Crystal record: CuCr2S2Te2 (Cm)

The starting structure is that of Cr2AgTe4 (Fd-3m), with Ag replaced by Cu and half of the Te replaced by S in one ordered arrangement.

How was it computed?
The geometry is from PBEsol (VASP, 500 eV cutoff) under symmetry constraints. Single-point runs followed with the hybrid HSE06 (VASP) and r2SCAN (VASP). Values from the machine-learned potential MACE-MPA-0 follow a separate relaxation.

Computing times, on virtual CPUs of a shared server
Method | k-points | One run
PBEsol (VASP) | 5×5×5 | 3 min on 16 CPUs
r2SCAN (VASP) | 5×5×5 | 17 min on 16 CPUs
HSE06 (VASP) | 3×3×3 | 57 min on 16 CPUs
MACE-MPA-0 | n/a | under 1 s on 1 CPU
One run is the wall time to compute the 14-atom cell from scratch, at fixed geometry with those k-points, plus any analysis of its bands, orbitals and charges, which differs between methods.

The density of states is a broadened average over interpolated bands, and can be 20% or more from the value at the Fermi level itself. The formation energy's elemental references include the S8 molecule. The spins were started parallel, and another order may lie lower.

Where are the atoms?
The crystal is monoclinic (Cm). Its primitive cell in extended XYZ format, in Å:
14
Lattice="-3.633 3.7506 -5.1452 3.633 3.7506 -5.1452 0 -7.3684 0.0001" pbc="T T T"
S 1.731 0.058 -6.377
S 0 1.602 -4.039
S -1.731 0.058 -6.377
S 0 2.26 -8.847
Cr 0 1.748 -6.452
Cr -1.796 0.031 -4.031
Cr 0 -1.47 -6.362
Cr 1.796 0.031 -4.031
Cu 0 -4.081 -2.484
Cu 0 0.503 -10.126
Te 0 5.663 -8.983
Te 1.705 3.815 -6.504
Te -1.705 3.815 -6.504
Te 0 -1.886 -3.779

What does the calculation predict?
Formation energy (eV/atom): PBEsol gives −0.369, MACE-MPA-0 gives −0.393
Spin moment per atom (μB): PBEsol gives 0.74, HSE06 gives 0.80, r2SCAN gives 0.76
Volume per atom (Å³): PBEsol gives 19.68, MACE-MPA-0 gives 20.94
Bulk modulus (GPa): MACE-MPA-0 gives 64
Density of states within 0.4 eV of E_F (states/eV per atom): PBEsol gives 0.34, r2SCAN gives 0.27

It has no band gap in PBEsol.

What is known of its stability?
At 0 K, MACE-MPA-0 finds no imaginary vibration at the zone centre.